Relaxed structures: Ba2LaNbO6

Films of Ba2LaNbO6 with (010) faces were cut to different thicknesses. Each has the bulk's composition, and bare surfaces. The in-plane lattice was held at the bulk's, and all atoms relaxed.

Ba2LaNbO6 (C2/m), relaxed in PBE (Quantum ESPRESSO):
{"group": "C2/m", "cell": {"a": 10.595, "b": 6.136, "c": 6.203, "beta": 125.07}, "sites": [["Ba", "4i", 0.2477, 0, 0.2399], ["La", "2c", 0, 0, 0.5], ["Nb", "2b", 0, 0.5, 0], ["O", "4i", 0.2265, 0.5, 0.2983], ["O", "8j", 0.0398, 0.2686, 0.8143]]}

The (010) surface of Ba2LaNbO6 (C2/m), 6.1 Å film, relaxed in PBE (Quantum ESPRESSO):
20
Lattice="8.6723 -0.0057 0 -0.0786 6.2024 0 0 0 18.9085" pbc="T T F"
O 0.146 1.52 6.958
O 8.448 4.676 6.958
La 4.336 -0.003 7.715
Nb 0 0 7.988
Ba 6.735 3.036 8.124
Ba 1.859 3.161 8.124
O 6.648 0.254 8.184
O 1.946 5.943 8.184
O 4.147 1.681 9.093
O 4.447 4.516 9.093
O 0.15 1.417 9.815
O 8.444 4.779 9.815
O 6.321 2.838 10.725
O 2.272 3.358 10.725
Ba 6.234 0.057 10.784
Ba 2.359 6.14 10.784
Nb 4.297 3.098 10.921
La -0.039 3.101 11.193
O 4.151 1.578 11.95
O 4.443 4.619 11.95

The (010) surface of Ba2LaNbO6 (C2/m), 9.2 Å film, relaxed in PBE (Quantum ESPRESSO):
30
Lattice="8.6723 -0.0057 0 -0.0786 6.2024 0 0 0 21.9773" pbc="T T F"
O 0.166 1.53 6.661
O 8.427 4.667 6.661
Nb 0 0 7.705
Ba 6.849 3.038 7.917
Ba 1.745 3.159 7.917
O 6.624 0.315 7.976
O 1.97 5.882 7.976
La 4.336 -0.003 8.118
O 0.197 1.433 9.373
O 8.396 4.764 9.373
O 3.979 1.709 9.518
O 4.615 4.488 9.518
Ba 1.923 0.038 10.989
O 6.225 2.67 10.989
La -0.039 3.101 10.989
Nb 4.297 3.098 10.989
O 2.369 3.527 10.989
Ba 6.671 6.159 10.989
O 3.979 1.709 12.459
O 4.615 4.488 12.459
O 0.197 1.433 12.605
O 8.396 4.764 12.605
La 4.336 -0.003 13.859
O 6.624 0.315 14.002
O 1.97 5.882 14.002
Ba 6.849 3.038 14.06
Ba 1.745 3.159 14.06
Nb 0 0 14.272
O 0.166 1.53 15.316
O 8.427 4.667 15.316

The (010) surface of Ba2LaNbO6 (C2/m), 12.3 Å film, relaxed in PBE (Quantum ESPRESSO):
40
Lattice="8.6723 -0.0057 0 -0.0786 6.2024 0 0 0 25.0462" pbc="T T F"
O 0.171 1.518 6.769
O 8.422 4.679 6.769
Nb 0 0 7.803
La 4.336 -0.003 7.853
O 6.642 0.293 8.081
Ba 6.813 3.035 8.056
Ba 1.781 3.161 8.056
O 1.952 5.904 8.081
O 4.044 1.711 9.231
O 4.549 4.485 9.231
O 0.175 1.439 9.554
O 8.418 4.758 9.554
Ba 2.082 0.031 10.776
O 6.261 2.712 10.778
O 2.332 3.485 10.778
Ba 6.512 6.165 10.776
Nb 4.297 3.098 10.856
La -0.039 3.101 11.176
O 3.99 1.665 12.128
O 4.603 4.531 12.128
O 0.306 1.433 12.919
O 8.287 4.764 12.919
La 4.336 -0.003 13.87
Nb 0 0 14.19
O 6.708 0.381 14.268
Ba 2.215 3.067 14.27
Ba 6.378 3.13 14.27
O 1.886 5.816 14.268
O 4.122 1.66 15.492
O 4.472 4.537 15.492
O 0.252 1.387 15.815
O 8.341 4.81 15.815
Ba 6.156 0.057 16.99
O 6.327 2.8 16.965
O 2.266 3.397 16.965
Ba 2.438 6.139 16.99
La -0.039 3.101 17.194
Nb 4.297 3.098 17.243
O 4.126 1.581 18.278
O 4.468 4.616 18.278
